Relaxed structures: RbInTe2

The outermost plane of Rb on both faces of a (101) film of RbInTe2 was replaced by K, Cs or Au. The film has 12 atoms in its cell. They relaxed, at the in-plane lattice that an earlier step gave it.

A (101) film of RbInTe2, about 8 Å thick, relaxed in PBEsol (GPAW):
12
Lattice="7.1933 0.0006 0 -1.8704 6.9459 0 0 0 19.5005" pbc="T T F"
Te 2.557 5.361 6.372
Rb -1.11 6.269 6.577
Te 6.312 2.491 7.44
In 3.656 3.245 7.475
Te 2.588 1.5 9.37
In 5.36 1.182 9.75
Rb 0.925 4.781 9.75
Te 4.518 5.534 10.131
In 0.601 0.073 12.026
Te 6.376 2.442 12.06
Rb 2.891 3.203 12.923
Te 1.06 6.508 13.128

A (101) film of RbInTe2, about 8 Å thick, with K for the outermost Rb, relaxed in PBEsol (GPAW):
12
Lattice="7.1933 0.0006 0 -1.8704 6.9459 0 0 0 19.759" pbc="T T F"
Te 2.576 5.414 6.558
K -1.194 6.264 6.88
Te 6.316 2.489 7.562
In 3.653 3.245 7.584
Te 2.589 1.5 9.482
In 5.363 1.186 9.88
Rb 0.924 4.78 9.88
Te 4.517 5.535 10.277
In 0.602 0.07 12.175
Te 6.373 2.445 12.197
K 2.908 3.121 12.879
Te 1.107 6.54 13.201

A (101) film of RbInTe2, about 8 Å thick, with Cs for the outermost Rb, relaxed in PBEsol (GPAW):
12
Lattice="7.1933 0.0006 0 -1.8704 6.9459 0 0 0 19.759" pbc="T T F"
Te 2.517 5.255 6.409
Cs -1.084 6.311 6.477
Te 6.322 2.516 7.588
In 3.672 3.25 7.639
Te 2.593 1.505 9.526
In 5.364 1.188 9.88
Rb 0.936 4.795 9.88
Te 4.521 5.54 10.233
In 0.602 0.09 12.12
Te 6.398 2.458 12.171
Cs 2.924 3.239 13.282
Te 0.968 6.442 13.35

A (101) film of RbInTe2, about 8 Å thick, with Au for the outermost Rb, relaxed in PBEsol (GPAW):
12
Lattice="7.1933 0.0006 0 -1.8704 6.9459 0 0 0 19.759" pbc="T T F"
Te 2.967 5.31 5.911
Te -0.565 2.308 7.5
In 4.119 3.462 7.45
Au 4.151 6.303 8.023
Te 2.651 1.725 9.175
In 5.509 1.376 9.88
Rb 1.045 4.939 9.88
Te 4.719 5.653 10.584
Au 3.425 1.346 11.736
In 0.69 0.577 12.309
Te 6.118 2.7 12.259
Te 0.904 6.89 13.848
